Relaxed structures: Co

The amount of Fe in Co was varied, by putting it in place of one Co atom (site 2 of 2) in cells of 36, 16 and 4 atoms. In each cell the atoms and the lattice relaxed.

Fe substituting for Co (site 2 of 2) in Co (P63/mmc), 2.78% Fe, spin-polarized, relaxed in PBE (VASP):
{"group": "P-6m2", "cell": {"a": 7.476, "c": 8.092}, "sites": [["Co", "1c", "1/3", "2/3", 0], ["Co", "1e", "2/3", "1/3", 0], ["Co", "3k", 0.111, 0.222, 0.5], ["Co", "3k", 0.1116, 0.5558, 0.5], ["Co", "3k", 0.4447, 0.2223, 0.5], ["Co", "6l", 0.0002, 0.3344, 0], ["Co", "6n", 0.2219, 0.4438, 0.2496], ["Co", "6n", 0.2243, 0.1121, 0.2525], ["Co", "6n", 0.5557, 0.1114, 0.2499], ["Fe", "1a", 0, 0, 0]]}

Fe substituting for Co (site 2 of 2) in Co (P63/mmc), 6.25% Fe, spin-polarized, relaxed in PBE (VASP):
{"group": "P-6m2", "cell": {"a": 4.983, "c": 8.099}, "sites": [["Co", "1f", "2/3", "1/3", 0.5], ["Co", "2h", "1/3", "2/3", 0.2474], ["Co", "3j", 0.0004, 0.5002, 0], ["Co", "3k", 0.1668, 0.3335, 0.5], ["Co", "6n", 0.3361, 0.1681, 0.2527], ["Fe", "1a", 0, 0, 0]]}

Fe substituting for Co (site 2 of 2) in Co (P63/mmc), 25% Fe, spin-polarized, relaxed in PBE (VASP):
4
Lattice="2.5021 0 0 -1.251 2.1669 0 0 0 8.1653" pbc="T T T"
Fe 0 1.445 2.041
Co 0 0 4.124
Co 1.251 0.722 6.124
Co 0 0 8.124

Fe substituting for Co (site 2 of 2) in Co (P63/mmc), 25% Fe, spin-polarized, relaxed in LDA (Quantum ESPRESSO):
4
Lattice="2.4226 0 0 -1.2113 2.098 0 0 0 7.9095" pbc="T T T"
Fe 0 1.399 1.977
Co 0 0 3.974
Co 1.211 0.699 5.932
Co 0 0 7.89

Fe substituting for Co (site 2 of 2) in Co (P63/mmc), 25% Fe, spin-polarized, relaxed in r2SCAN (VASP):
4
Lattice="2.4888 0 0 -1.2444 2.1553 0 0 0 8.1991" pbc="T T T"
Fe 0 1.437 2.05
Co 0 0 4.146
Co 1.244 0.718 6.149
Co 0 0 8.153

Fe substituting for Co (site 2 of 2) in Co (P63/mmc), 25% Fe, spin-polarized, relaxed in WC (SIESTA):
4
Lattice="2.4688 0 0 -1.2344 2.138 0 0 0 8.0725" pbc="T T T"
Fe 0 1.425 2.018
Co 0 0 4.078
Co 1.234 0.713 6.054
Co 0 0 8.031
